Relaxed structures from a DFT study of Sc on In's site in In2O3 (Ia-3)

They can include metastable forms and reference structures, such as a clean host or a free molecule. Learned potentials proposed many of the starting structures, and made any amorphous part.

A periodic cell (In31O48Sc, charge +2), relaxed in DD-RSH-CAM:
80
Lattice="0 0 -10.1568 0 10.1568 0 10.1568 0 0" pbc="T T T"
In 7.627 7.284 -10.153
O 3.677 1.328 -9.172
O 6.486 3.74 -9.182
O 8.819 8.818 -9.166
O 1.401 6.608 -9.139
O 9.128 1.459 -8.853
O 0.961 3.743 -8.826
O 6.039 6.511 -8.81
O 3.99 8.73 -8.83
O 6.401 0.965 -8.731
O 3.72 4.107 -8.748
O 8.791 6.044 -8.741
O 1.169 9.665 -8.157
In 5.073 2.557 -7.968
In 10.067 7.547 -7.881
Sc 3.114 -0.001 -7.618
In 7.949 0 -7.618
In 2.202 5.079 -7.619
In 7.247 5.078 -7.619
In 10.066 2.609 -7.355
In 5.072 7.599 -7.268
O 1.17 0.49 -7.079
O 8.791 4.114 -6.495
O 3.72 6.049 -6.488
O 6.401 9.19 -6.506
O 3.99 1.427 -6.406
O 6.039 3.645 -6.426
O 0.961 6.413 -6.41
O 9.128 8.697 -6.384
O 8.82 1.338 -6.071
O 1.401 3.549 -6.098
O 6.486 6.416 -6.055
O 3.676 8.829 -6.064
In 7.627 2.871 -5.084
In 0 5.046 -5.058
In 5.103 5.089 -5.069
In 2.554 7.266 -5.068
In 7.597 7.925 -5.056
In 5.093 10.146 -5.051
In 2.627 2.268 -4.979
In 10.095 10.09 -5.041
O 6.512 1.338 -4.121
O 3.703 3.771 -4.075
O 8.749 6.406 -4.09
O 1.409 8.793 -4.064
O 1.016 1.382 -3.866
O 9.206 3.642 -3.745
O 6.452 4.097 -3.669
O 1.363 6.037 -3.667
O 4.126 6.507 -3.741
O 6.078 8.744 -3.732
O 3.769 0.992 -3.632
O 8.821 9.152 -3.624
In 5.133 2.556 -2.861
In 0.015 7.596 -2.86
In 2.221 0 -2.54
In 7.285 0 -2.54
In 2.904 5.078 -2.539
In 7.972 5.078 -2.539
In 0.014 2.56 -2.22
In 5.131 7.6 -2.218
O 8.821 1.003 -1.456
O 1.362 4.118 -1.413
O 6.452 6.059 -1.411
O 3.768 9.166 -1.447
O 6.079 1.412 -1.348
O 4.127 3.649 -1.339
O 9.206 6.514 -1.335
O 1.016 8.775 -1.214
O 1.41 1.364 -1.016
O 8.75 3.75 -0.989
O 3.704 6.385 -1.005
O 6.512 8.818 -0.959
In 2.627 7.888 -0.101
In 5.093 0.01 -0.029
In 10.094 0.067 -0.039
In 7.597 2.231 -0.024
In 2.555 2.891 -0.012
In 0 5.111 -0.021
In 5.103 5.067 -0.01

A periodic cell (In31O48Sc), relaxed in DD-RSH-CAM:
80
Lattice="0 0 -10.1568 0 10.1568 0 10.1568 0 0" pbc="T T T"
In 0.007 0.002 -10.15
In 2.54 2.874 -10.152
In 2.546 7.968 -10.151
In 5.07 10.156 -10.15
O 6.491 3.729 -9.182
O 1.417 6.435 -9.184
O 8.744 8.812 -9.185
O 3.622 1.316 -9.144
O 9.181 1.417 -8.812
O 0.973 3.663 -8.811
O 6.05 6.495 -8.817
O 4.089 8.754 -8.801
O 6.418 0.975 -8.742
O 3.732 4.097 -8.74
O 8.812 6.055 -8.741
O 1.367 9.216 -8.713
In 5.073 2.535 -7.954
In 0.007 7.627 -7.964
In 7.957 -0.001 -7.62
In 2.194 5.078 -7.62
In 7.275 5.078 -7.62
Sc 2.888 10.155 -7.62
In 0.008 2.529 -7.275
In 5.072 7.621 -7.288
O 1.368 0.941 -6.527
O 8.812 4.101 -6.499
O 3.733 6.059 -6.5
O 6.417 9.18 -6.498
O 4.09 1.403 -6.439
O 6.05 3.66 -6.423
O 0.973 6.491 -6.429
O 9.18 8.739 -6.428
O 8.746 1.343 -6.055
O 1.419 3.72 -6.056
O 6.492 6.426 -6.057
O 3.622 8.839 -6.096
In 5.07 0 -5.09
In 2.546 2.187 -5.089
In 7.619 2.881 -5.082
In 0.001 5.077 -5.082
In 5.079 5.081 -5.079
In 2.539 7.283 -5.089
In 7.615 7.961 -5.08
In 0.008 10.153 -5.089
O 6.494 1.345 -4.11
O 3.661 3.732 -4.109
O 8.738 6.424 -4.108
O 1.418 8.809 -4.101
O 3.732 0.97 -3.667
O 0.976 1.416 -3.744
O 9.184 3.661 -3.735
O 6.425 4.105 -3.662
O 1.346 6.052 -3.667
O 4.102 6.501 -3.738
O 6.044 8.74 -3.738
O 8.81 9.183 -3.664
In 5.078 2.538 -2.887
In 0.001 7.617 -2.883
In 2.195 -0.001 -2.541
In 7.271 -0.001 -2.541
In 2.879 5.078 -2.542
In 7.963 5.078 -2.542
In 0 2.537 -2.2
In 5.077 7.617 -2.195
O 8.81 0.972 -1.418
O 1.345 4.103 -1.416
O 6.425 6.051 -1.421
O 3.732 9.186 -1.417
O 6.045 1.414 -1.345
O 4.101 3.654 -1.346
O 9.184 6.495 -1.349
O 0.975 8.739 -1.338
O 1.419 1.346 -0.981
O 8.739 3.732 -0.976
O 3.662 6.423 -0.975
O 6.493 8.809 -0.973
In 7.615 2.195 -0.003
In 0 5.079 -0.001
In 5.079 5.074 -0.004
In 7.619 7.274 -0.002

A periodic cell (In31O48Sc, charge +1, net moment 1 μB), relaxed in DD-RSH-CAM:
80
Lattice="0 0 -10.1568 0 10.1568 0 10.1568 0 0" pbc="T T T"
In 2.54 2.877 -10.153
O 6.492 3.731 -9.188
O 1.398 6.536 -9.171
O 8.773 8.799 -9.184
O 3.641 1.323 -9.141
O 6.412 0.963 -8.752
O 9.18 1.411 -8.835
O 0.972 3.707 -8.815
O 8.785 6.029 -8.759
O 6.03 6.508 -8.822
O 3.955 8.75 -8.808
O 3.728 4.105 -8.75
O 1.275 9.331 -8.513
In 5.083 2.55 -7.966
In 10.065 7.538 -7.915
In 7.956 0.004 -7.621
In 2.198 5.082 -7.615
In 7.259 5.07 -7.616
Sc 2.988 0.058 -7.544
In 0.007 2.531 -7.29
In 5.057 7.612 -7.283
O 1.363 0.9 -6.575
O 8.815 4.1 -6.506
O 3.724 6.061 -6.498
O 6.41 9.178 -6.514
O 4.11 1.426 -6.416
O 6.051 3.659 -6.431
O 0.965 6.468 -6.423
O 9.167 8.73 -6.423
O 8.757 1.341 -6.066
O 1.419 3.695 -6.063
O 6.49 6.425 -6.066
O 3.655 8.843 -6.071
In 2.55 2.194 -5.074
In 7.625 2.88 -5.089
In 0.003 5.06 -5.075
In 5.086 5.078 -5.085
In 2.543 7.28 -5.081
In 7.615 7.949 -5.078
In 0.009 10.147 -5.09
In 5.096 10.154 -5.068
O 6.503 1.344 -4.114
O 3.674 3.728 -4.116
O 8.746 6.419 -4.11
O 1.421 8.803 -4.071
O 0.985 1.409 -3.755
O 4.109 6.494 -3.75
O 3.74 0.967 -3.667
O 9.19 3.655 -3.741
O 6.431 4.1 -3.673
O 1.354 6.047 -3.668
O 6.067 8.736 -3.741
O 8.822 9.179 -3.659
In 5.09 2.538 -2.892
In 0.004 7.611 -2.883
In 2.891 5.052 -2.566
In 7.968 5.073 -2.553
In 7.268 10.154 -2.553
In 2.208 0.006 -2.539
In 0.007 2.552 -2.212
In 5.112 7.594 -2.225
O 8.795 0.992 -1.45
O 6.045 1.405 -1.352
O 1.354 4.106 -1.414
O 6.438 6.043 -1.423
O 9.194 6.502 -1.351
O 3.749 9.161 -1.441
O 4.104 3.639 -1.35
O 0.997 8.739 -1.265
O 1.403 1.339 -0.977
O 8.743 3.734 -0.984
O 3.692 6.383 -1.013
O 6.487 8.809 -0.967
In 10.087 0.022 -0.063
In 2.604 7.885 -0.094
In 5.058 0.004 -0.013
In 7.603 2.206 -0.018
In 5.094 5.056 -0.018
In 10.155 5.085 -0.018
In 7.612 7.269 -0.013

A periodic cell (In31O48Sc, charge +1, net moment 1 μB), relaxed in HSE06:
80
Lattice="0 0 -10.1568 0 10.1568 0 10.1568 0 0" pbc="T T T"
In 2.544 2.878 -10.155
In 5.085 5.079 -10.152
In 10.153 0.017 -10.149
In 7.622 7.278 -10.147
O 3.644 1.314 -9.16
O 6.496 3.738 -9.174
O 1.42 6.476 -9.167
O 8.752 8.82 -9.171
O 9.163 1.433 -8.822
O 0.967 3.685 -8.816
O 6.047 6.506 -8.808
O 4.093 8.733 -8.814
O 6.404 0.977 -8.718
O 3.729 4.1 -8.731
O 8.816 6.054 -8.725
O 1.338 9.294 -8.607
In 5.065 2.548 -7.953
In 10.148 7.619 -7.935
Sc 2.994 10.121 -7.663
In 2.199 5.078 -7.619
In 7.263 5.084 -7.617
In 7.951 10.155 -7.613
In 10.086 2.593 -7.318
In 5.08 7.608 -7.27
O 1.29 0.819 -6.724
O 8.797 4.122 -6.487
O 3.731 6.051 -6.492
O 6.407 9.192 -6.491
O 3.992 1.417 -6.422
O 6.033 3.644 -6.41
O 0.97 6.459 -6.414
O 9.172 8.732 -6.399
O 8.764 1.349 -6.053
O 1.406 3.632 -6.067
O 3.637 8.841 -6.084
O 6.498 6.421 -6.046
In 7.614 2.883 -5.07
In -0.001 5.069 -5.062
In 5.091 5.096 -5.064
In 2.542 7.281 -5.079
In 7.604 7.95 -5.059
In 5.067 10.152 -5.064
In 2.594 2.25 -5.01
In 10.106 10.132 -5.04
O 6.495 1.343 -4.113
O 3.676 3.768 -4.079
O 8.739 6.418 -4.097
O 1.415 8.819 -4.096
O 0.993 1.419 -3.814
O 9.194 3.648 -3.735
O 6.432 4.112 -3.652
O 1.349 6.048 -3.658
O 4.107 6.519 -3.733
O 6.046 8.742 -3.729
O 3.749 0.986 -3.638
O 8.807 9.171 -3.628
In 5.105 2.558 -2.86
In 0.008 7.609 -2.865
In 7.271 0.003 -2.529
In 2.888 5.098 -2.519
In 7.966 5.083 -2.529
In 2.208 10.152 -2.537
In 0.006 2.546 -2.202
In 5.09 7.617 -2.187
O 8.825 0.98 -1.429
O 1.348 4.112 -1.416
O 6.427 6.054 -1.413
O 3.743 9.19 -1.415
O 6.061 1.425 -1.336
O 4.111 3.656 -1.329
O 9.192 6.51 -1.333
O 0.984 8.743 -1.302
O 1.425 1.349 -1
O 8.742 3.743 -0.97
O 3.664 6.424 -0.961
O 6.507 8.818 -0.96
In 5.09 0.005 -0.007
In 7.612 2.212 -0.005
In 0.003 5.097 -0.003
In 2.556 7.963 -0.001
